Crystal record: Ti4Ru3Al (Pmmm)

Ti4Ru3Al was built from Ti4Ru3Cu (Pmmm) by replacing Cu by Al.

Our DFT code relaxed the cell in r2SCAN, with our DFT code's soft PAW datasets, plane waves to 500 eV, Gaussian smearing of 0.1 eV. That geometry also served for the hybrid HSE06 (our DFT code). A copy was also relaxed with PBEsol (our DFT code).

Computing times, on virtual CPUs of a shared AMD EPYC server
Method | k-points | One run
r2SCAN (our DFT code) | 13×9×5 | 80 s on 1 CPU
PBEsol (our DFT code) | 13×9×5 | 42 s on 1 CPU
r2SCAN+D3(BJ)-ATM+SOC (our DFT code) | 13×9×5 | 1.7 min on 2 CPUs
MS0 (VASP) | 13×9×5 | not given
HSE06 (our DFT code) | 11×7×4 | 59 s on 6 CPUs
HSE12s+SOC (our DFT code) | 11×7×4 | 3.2 min on 16 CPUs
One run is the wall time to compute the 8-atom cell from scratch, at fixed geometry with those k-points, plus any analysis of its bands, orbitals and charges, which differs between methods.

The resistivity is only the part that phonons cause in a perfect, ordered crystal, by the Boltzmann equation with harmonic phonons and no thermal expansion. In tests, half of 74 compounds measured 1.1 to 2 times r2SCAN's value, or 1.2 to 2.1 times PBEsol's, in part from their defects. A quarter measured more, carbides often several times as much, and a few about a third less than was computed. The mean over directions is the inverse of the mean conductivity, and is near a polycrystal's value. HSE06 tends to make a metal's bands too wide and its moments too large, so a GGA is often nearer to measurement. The density of states is a broadened average over interpolated bands, and can be 20% or more from the value at the Fermi level itself.

The crystal is orthorhombic (Pmmm). Its primitive cell in POSCAR format:
Ti4Ru3Al
1.0
3.1096 0 0
0 4.3585 0
0 0 8.6946
Ti Al Ru
4 1 3
Direct
0 0 0
0 0 0.5
0 0.5 0.2408
0 0.5 0.7592
0.5 0.5 0.5
0.5 0.5 0
0.5 0 0.2535
0.5 0 0.7465

At 0 K, r2SCAN finds no imaginary vibration in a supercell of 192 atoms.

Property | r2SCAN | HSE06 | PBEsol
Formation energy (eV/atom) | −0.709 | n/a | −0.632
Volume per atom (Å³) | 14.73 | n/a | 14.45
Resistivity from phonons at 300 K (mean over directions), in μΩ cm | 31.2 | n/a | 30.2
Bulk modulus (GPa) | n/a | n/a | 200
Density of states at E_F (states/eV per atom) | 0.43 | 0.34 | 0.47
Shear modulus (GPa) | n/a | n/a | 88

It has no band gap in r2SCAN, and the states at the Fermi level are mainly Ti d. It has none in HSE06 or HSE12s+SOC either.